Relaxed structures: HfTiV2O8

Hydrostatic pressure was applied to HfTiV2O8. The atoms and the lattice relaxed at each pressure.

HfTiV2O8 (P2), spin-polarized, unstable to distortion according to a learned potential, relaxed in PBEsol (VASP):
{"group": "P2", "cell": {"a": 5.378, "b": 5.39, "c": 5.494, "beta": 119.17}, "sites": [["Hf", "1c", 0.5, 0.4974, 0], ["O", "2e", 0.1942, 0.2343, 0.9019], ["O", "2e", 0.2051, 0.0074, 0.4105], ["O", "2e", 0.2813, 0.5021, 0.5671], ["O", "2e", 0.2861, 0.758, 0.0893], ["Ti", "1d", 0.5, 0.7534, 0.5], ["V", "1a", 0, 0.9981, 0], ["V", "1b", 0, 0.2475, 0.5]]}

HfTiV2O8 (P2), at 1.5 GPa, spin-polarized, relaxed in PBEsol (VASP):
{"group": "P2", "cell": {"a": 5.369, "b": 5.381, "c": 5.47, "beta": 119.22}, "sites": [["Hf", "1c", 0.5, 0.497, 0], ["O", "2e", 0.1949, 0.2337, 0.9031], ["O", "2e", 0.2059, 0.0077, 0.4117], ["O", "2e", 0.2804, 0.5023, 0.5657], ["O", "2e", 0.2854, 0.7576, 0.0882], ["Ti", "1d", 0.5, 0.7542, 0.5], ["V", "1a", 0, 0.9978, 0], ["V", "1b", 0, 0.2483, 0.5]]}

HfTiV2O8 (P2), at 3 GPa, spin-polarized, relaxed in PBEsol (VASP):
{"group": "P2", "cell": {"a": 5.361, "b": 5.374, "c": 5.447, "beta": 119.29}, "sites": [["Hf", "1c", 0.5, 0.4967, 0], ["O", "2e", 0.1955, 0.2335, 0.9041], ["O", "2e", 0.2065, 0.0078, 0.4129], ["O", "2e", 0.2795, 0.5023, 0.5642], ["O", "2e", 0.2848, 0.7575, 0.087], ["Ti", "1d", 0.5, 0.7547, 0.5], ["V", "1a", 0, 0.9975, 0], ["V", "1b", 0, 0.2487, 0.5]]}

HfTiV2O8 (P2), at 4.5 GPa, spin-polarized, relaxed in PBEsol (VASP):
{"group": "P2", "cell": {"a": 5.353, "b": 5.367, "c": 5.424, "beta": 119.37}, "sites": [["Hf", "1c", 0.5, 0.4964, 0], ["O", "2e", 0.1961, 0.2333, 0.9053], ["O", "2e", 0.2072, 0.008, 0.4141], ["O", "2e", 0.2787, 0.5024, 0.5626], ["O", "2e", 0.2842, 0.7573, 0.0857], ["Ti", "1d", 0.5, 0.7552, 0.5], ["V", "1a", 0, 0.9972, 0], ["V", "1b", 0, 0.2492, 0.5]]}
